Ba2CdH6 (Fm-3m)

Ba2CdH6 was built from Ba2MgH6 (Fm-3m) by replacing Mg by Cd.

The geometry is from r2SCAN (our DFT code, 500 eV cutoff) under symmetry constraints. Single-point runs followed with RPA@r2SCAN (VASP). Values from the hybrid HSE06 (VASP) and PBEsol (our DFT code) follow a separate relaxation.

Computing times, on virtual CPUs of a shared AMD EPYC server
Method | k-points | One run
r2SCAN (our DFT code) | 5×5×5 | 15 s on 1 CPU
PBEsol (our DFT code) | 5×5×5 | 10 s on 1 CPU
r2SCAN+D3(BJ) (our DFT code) | 5×5×5 | 8.7 s on 1 CPU
DD-RSH-CAM (our DFT code) | 3×3×3 | 24 s on 1 CPU
HSE06 (VASP) | 3×3×3 | not given
RPA@r2SCAN (VASP) | n/a | not given
One run is the wall time to compute the 9-atom cell from scratch, at fixed geometry with those k-points, plus any analysis of its bands, orbitals and charges, which differs between methods. One run of DD-RSH-CAM (our DFT code) leaves out the run for its permittivity. Semilocal runs correct the energies, forces and stresses of HSE06 (VASP) for a coarse k-mesh, and a single run's time leaves them out. The RPA's time for a cell covers about twenty starts of its program, on the primitive cell and several k-meshes, which count as one run.

The RPA's numerical error is about 5 meV per atom in a crystal with a clear gap and 15 in one without, or at times three times that, so it doesn't resolve smaller differences. The HSE06 k-mesh is coarse, which can put its gap about 0.05 eV off.

The crystal is cubic (Fm-3m). Its primitive cell in extended XYZ format, in Å:
9
Lattice="0 4.0863 4.0863 4.0863 0 4.0863 4.0863 4.0863 0" pbc="T T T"
H 1.991 4.086 4.086
H 6.181 4.086 4.086
H 4.086 1.991 4.086
H 4.086 6.181 4.086
H 4.086 4.086 1.991
H 4.086 4.086 6.181
Cd 0 0 0
Ba 2.043 2.043 2.043
Ba 6.129 6.129 6.129

Cd has 6 H at 1.99 Å.

At 0 K, r2SCAN finds no imaginary vibration at the zone centre.

Property | Method and value
Band gap (eV) | r2SCAN gives 2.13, HSE06 gives 2.56, PBEsol gives 1.44
Formation energy (eV/atom) | r2SCAN gives −0.386, HSE06 gives −0.330, PBEsol gives −0.350, RPA@r2SCAN gives −0.333
Volume per atom (Å³) | r2SCAN gives 15.16, HSE06 gives 15.11, PBEsol gives 14.35
Mean static permittivity | r2SCAN gives 20.4, PBEsol gives 20.3
Bulk modulus (GPa) | HSE06 gives 36, PBEsol gives 39
Harmonic-mean electron mass (m_e) | r2SCAN gives 0.473, HSE06 gives 0.438, PBEsol gives 0.366

In r2SCAN the valence edge is mainly H s. The cohesive energies that follow leave out zero-point motion and spin-orbit coupling. Auxiliary-field quantum Monte Carlo (AFQMC, in our DFT code with VASP) gives a cohesive energy of 2.45 ± 0.06 eV/atom at the r2SCAN geometry, while PBEsol gives 2.49, r2SCAN gives 2.51, Hartree-Fock gives 1.70 and the RPA on Hartree-Fock's orbitals gives 2.29.